Relaxed structures: SiC

Biaxial strain was applied to SiC in the (110) plane. Positive strain is tensile. The atoms and the rest of the lattice relaxed, so that the only stress is the imposed one.

SiC (F-43m), relaxed in revPBE+D3 (SIESTA):
{"group": "F-43m", "cell": {"a": 4.38}, "sites": [["C", "4a", 0, 0, 0], ["Si", "4d", 0.25, 0.25, 0.75]]}

SiC (F-43m), +1% biaxial strain in the (110) plane, relaxed in PBEsol (Quantum ESPRESSO):
{"group": "Imm2", "cell": {"a": 3.071, "b": 3.111, "c": 4.4}, "sites": [["C", "2a", 0, 0, 0.9994], ["Si", "2b", 0, 0.5, 0.7506]]}

SiC (F-43m), +1% biaxial strain in the (110) plane, relaxed in PBE (GPAW):
{"group": "Imm2", "cell": {"a": 3.093, "b": 3.133, "c": 4.43}, "sites": [["C", "2a", 0, 0, 0.9994], ["Si", "2b", 0, 0.5, 0.7506]]}

SiC (F-43m), +1% biaxial strain in the (110) plane, relaxed in SCAN (VASP):
{"group": "Imm2", "cell": {"a": 3.068, "b": 3.107, "c": 4.395}, "sites": [["C", "2a", 0, 0, 0.9995], ["Si", "2b", 0, 0.5, 0.7505]]}

SiC (F-43m), +1% biaxial strain in the (110) plane, relaxed in revPBE+D3 (SIESTA):
{"group": "Imm2", "cell": {"a": 3.089, "b": 3.128, "c": 4.424}, "sites": [["C", "2a", 0, 0, 0.9994], ["Si", "2b", 0, 0.5, 0.7506]]}

SiC (F-43m), +2% biaxial strain in the (110) plane, relaxed in PBEsol (Quantum ESPRESSO):
{"group": "Imm2", "cell": {"a": 3.063, "b": 3.142, "c": 4.443}, "sites": [["C", "2a", 0, 0, 0.9989], ["Si", "2b", 0, 0.5, 0.7511]]}

SiC (F-43m), +2% biaxial strain in the (110) plane, relaxed in PBE (GPAW):
{"group": "Imm2", "cell": {"a": 3.085, "b": 3.164, "c": 4.474}, "sites": [["C", "2a", 0, 0, 0.999], ["Si", "2b", 0, 0.5, 0.751]]}

SiC (F-43m), +2% biaxial strain in the (110) plane, relaxed in revPBE+D3 (SIESTA):
{"group": "Imm2", "cell": {"a": 3.081, "b": 3.159, "c": 4.468}, "sites": [["C", "2a", 0, 0, 0.9989], ["Si", "2b", 0, 0.5, 0.7511]]}

SiC (F-43m), +3% biaxial strain in the (110) plane, relaxed in PBEsol (Quantum ESPRESSO):
{"group": "Imm2", "cell": {"a": 3.056, "b": 3.173, "c": 4.487}, "sites": [["C", "2a", 0, 0, 0.0014], ["Si", "2b", 0, 0.5, 0.2486]]}

SiC (F-43m), +3% biaxial strain in the (110) plane, relaxed in PBE (GPAW):
{"group": "Imm2", "cell": {"a": 3.079, "b": 3.195, "c": 4.518}, "sites": [["C", "2a", 0, 0, 0.0013], ["Si", "2b", 0, 0.5, 0.2487]]}

SiC (F-43m), +3% biaxial strain in the (110) plane, relaxed in SCAN (VASP):
{"group": "Imm2", "cell": {"a": 3.055, "b": 3.169, "c": 4.482}, "sites": [["C", "2a", 0, 0, 0.9989], ["Si", "2b", 0, 0.5, 0.7511]]}

SiC (F-43m), +3% biaxial strain in the (110) plane, relaxed in revPBE+D3 (SIESTA):
{"group": "Imm2", "cell": {"a": 3.075, "b": 3.19, "c": 4.511}, "sites": [["C", "2a", 0, 0, 0.9986], ["Si", "2b", 0, 0.5, 0.7514]]}

SiC (F-43m), +3% biaxial strain in the (110) plane, other dimensions held, relaxed in PBEsol (Quantum ESPRESSO):
{"group": "Imm2", "cell": {"a": 3.08, "b": 3.173, "c": 4.487}, "sites": [["C", "2a", 0, 0, 0.0011], ["Si", "2b", 0, 0.5, 0.2489]]}

SiC (F-43m), +3% biaxial strain in the (110) plane, other dimensions held, relaxed in PBE (GPAW):
{"group": "Imm2", "cell": {"a": 3.102, "b": 3.195, "c": 4.518}, "sites": [["C", "2a", 0, 0, 0.001], ["Si", "2b", 0, 0.5, 0.249]]}

SiC (F-43m), +3% biaxial strain in the (110) plane, other dimensions held, relaxed in SCAN (VASP):
{"group": "Imm2", "cell": {"a": 3.077, "b": 3.169, "c": 4.482}, "sites": [["C", "2a", 0, 0, 0.9992], ["Si", "2b", 0, 0.5, 0.7508]]}

SiC (F-43m), +3% biaxial strain in the (110) plane, other dimensions held, relaxed in revPBE+D3 (SIESTA):
{"group": "Imm2", "cell": {"a": 3.097, "b": 3.19, "c": 4.511}, "sites": [["C", "2a", 0, 0, 0.9989], ["Si", "2b", 0, 0.5, 0.7511]]}
